Relaxed structures: PtS

A uniaxial stress strained PtS along [110]. Positive strain is tensile. The atoms and the rest of the lattice relaxed, so that the only stress is the imposed one.

PtS (P42/m), -1.5% uniaxial strain along [110], relaxed in r2SCAN:
{"group": "P2/m", "cell": {"a": 6.395, "b": 6.642, "c": 6.448, "beta": 91.21}, "sites": [["Pt", "1c", 0, 0, 0.5], ["Pt", "1e", 0.5, 0.5, 0], ["Pt", "2i", 0, 0.2493, 0], ["Pt", "2m", 0.4731, 0, 0.2572], ["Pt", "2n", 0.2548, 0.5, 0.5302], ["S", "4o", 0.1952, 0.2259, 0.3094], ["S", "4o", 0.3055, 0.2724, 0.8068]]}

PtS (P42/m), -1.5% uniaxial strain along [110], relaxed in PBEsol:
{"group": "P2/m", "cell": {"a": 6.341, "b": 6.6, "c": 6.401, "beta": 91.24}, "sites": [["Pt", "1c", 0, 0, 0.5], ["Pt", "1e", 0.5, 0.5, 0], ["Pt", "2i", 0, 0.2492, 0], ["Pt", "2m", 0.4756, 0, 0.2581], ["Pt", "2n", 0.255, 0.5, 0.5281], ["S", "4o", 0.1965, 0.2255, 0.3086], ["S", "4o", 0.3043, 0.2727, 0.8055]]}

PtS (P42/m), -1.5% uniaxial strain along [110], relaxed in r2SCAN+rVV10:
{"group": "P2/m", "cell": {"a": 6.37, "b": 6.622, "c": 6.424, "beta": 91.22}, "sites": [["Pt", "1c", 0, 0, 0.5], ["Pt", "1e", 0.5, 0.5, 0], ["Pt", "2i", 0, 0.2493, 0], ["Pt", "2m", 0.4738, 0, 0.2574], ["Pt", "2n", 0.255, 0.5, 0.5297], ["S", "4o", 0.1958, 0.2262, 0.3092], ["S", "4o", 0.3052, 0.2721, 0.8064]]}

PtS (P42/m), -3% uniaxial strain along [110], relaxed in r2SCAN:
{"group": "P2/m", "cell": {"a": 6.34, "b": 6.669, "c": 6.448, "beta": 92.45}, "sites": [["Pt", "1c", 0, 0, 0.5], ["Pt", "1e", 0.5, 0.5, 0], ["Pt", "2i", 0, 0.2487, 0], ["Pt", "2m", 0.4755, 0, 0.2586], ["Pt", "2n", 0.254, 0.5, 0.5314], ["S", "4o", 0.197, 0.225, 0.3117], ["S", "4o", 0.3038, 0.2717, 0.8073]]}

PtS (P42/m), -3% uniaxial strain along [110], relaxed in PBEsol:
{"group": "P2/m", "cell": {"a": 6.285, "b": 6.627, "c": 6.406, "beta": 92.51}, "sites": [["Pt", "1c", 0, 0, 0.5], ["Pt", "1e", 0.5, 0.5, 0], ["Pt", "2i", 0, 0.2484, 0], ["Pt", "2m", 0.4781, 0, 0.2599], ["Pt", "2n", 0.254, 0.5, 0.5295], ["S", "4o", 0.1982, 0.2245, 0.3112], ["S", "4o", 0.3024, 0.2719, 0.806]]}

PtS (P42/m), -3% uniaxial strain along [110], relaxed in r2SCAN+rVV10:
{"group": "P2/m", "cell": {"a": 6.316, "b": 6.649, "c": 6.426, "beta": 92.47}, "sites": [["Pt", "1c", 0, 0, 0.5], ["Pt", "1e", 0.5, 0.5, 0], ["Pt", "2i", 0, 0.2487, 0], ["Pt", "2m", 0.4762, 0, 0.2588], ["Pt", "2n", 0.2542, 0.5, 0.531], ["S", "4o", 0.1976, 0.2252, 0.3116], ["S", "4o", 0.3034, 0.2714, 0.807]]}

PtS (P42/m), -4.5% uniaxial strain along [110], relaxed in r2SCAN:
{"group": "P2/m", "cell": {"a": 6.286, "b": 6.696, "c": 6.451, "beta": 93.7}, "sites": [["Pt", "1c", 0, 0, 0.5], ["Pt", "1e", 0.5, 0.5, 0], ["Pt", "2i", 0, 0.2481, 0], ["Pt", "2m", 0.4779, 0, 0.2599], ["Pt", "2n", 0.2533, 0.5, 0.5326], ["S", "4o", 0.1989, 0.224, 0.3141], ["S", "4o", 0.302, 0.2709, 0.8078]]}

PtS (P42/m), -4.5% uniaxial strain along [110], relaxed in PBEsol:
{"group": "P2/m", "cell": {"a": 6.229, "b": 6.655, "c": 6.414, "beta": 93.78}, "sites": [["Pt", "1c", 0, 0, 0.5], ["Pt", "1e", 0.5, 0.5, 0], ["Pt", "2i", 0, 0.2478, 0], ["Pt", "2m", 0.4807, 0, 0.2615], ["Pt", "2n", 0.2531, 0.5, 0.5309], ["S", "4o", 0.2001, 0.2236, 0.3138], ["S", "4o", 0.3006, 0.2711, 0.8064]]}

PtS (P42/m), -4.5% uniaxial strain along [110], relaxed in r2SCAN+rVV10:
{"group": "P2/m", "cell": {"a": 6.261, "b": 6.676, "c": 6.43, "beta": 93.73}, "sites": [["Pt", "1c", 0, 0, 0.5], ["Pt", "1e", 0.5, 0.5, 0], ["Pt", "2i", 0, 0.2482, 0], ["Pt", "2m", 0.4787, 0, 0.2601], ["Pt", "2n", 0.2535, 0.5, 0.5322], ["S", "4o", 0.1995, 0.2243, 0.314], ["S", "4o", 0.3015, 0.2706, 0.8075]]}

PtS (P42/m), -4.5% uniaxial strain along [110], other dimensions held, relaxed in r2SCAN:
{"group": "P2/m", "cell": {"a": 6.307, "b": 6.616, "c": 6.307, "beta": 92.64}, "sites": [["Pt", "1c", 0, 0, 0.5], ["Pt", "1e", 0.5, 0.5, 0], ["Pt", "2i", 0, 0.2475, 0], ["Pt", "2m", 0.4776, 0, 0.2583], ["Pt", "2n", 0.2551, 0.5, 0.5303], ["S", "4o", 0.1997, 0.2246, 0.312], ["S", "4o", 0.3024, 0.2702, 0.8074]]}

PtS (P42/m), -4.5% uniaxial strain along [110], other dimensions held, relaxed in PBEsol:
{"group": "P2/m", "cell": {"a": 6.255, "b": 6.573, "c": 6.255, "beta": 92.64}, "sites": [["Pt", "1c", 0, 0, 0.5], ["Pt", "1e", 0.5, 0.5, 0], ["Pt", "2i", 0, 0.247, 0], ["Pt", "2m", 0.4801, 0, 0.2591], ["Pt", "2n", 0.2557, 0.5, 0.5285], ["S", "4o", 0.2013, 0.2241, 0.3114], ["S", "4o", 0.3011, 0.2702, 0.8062]]}

PtS (P42/m), -4.5% uniaxial strain along [110], other dimensions held, relaxed in r2SCAN+rVV10:
{"group": "P2/m", "cell": {"a": 6.282, "b": 6.597, "c": 6.282, "beta": 92.64}, "sites": [["Pt", "1c", 0, 0, 0.5], ["Pt", "1e", 0.5, 0.5, 0], ["Pt", "2i", 0, 0.2476, 0], ["Pt", "2m", 0.4782, 0, 0.2585], ["Pt", "2n", 0.2554, 0.5, 0.5299], ["S", "4o", 0.2003, 0.2248, 0.3118], ["S", "4o", 0.302, 0.2699, 0.8071]]}
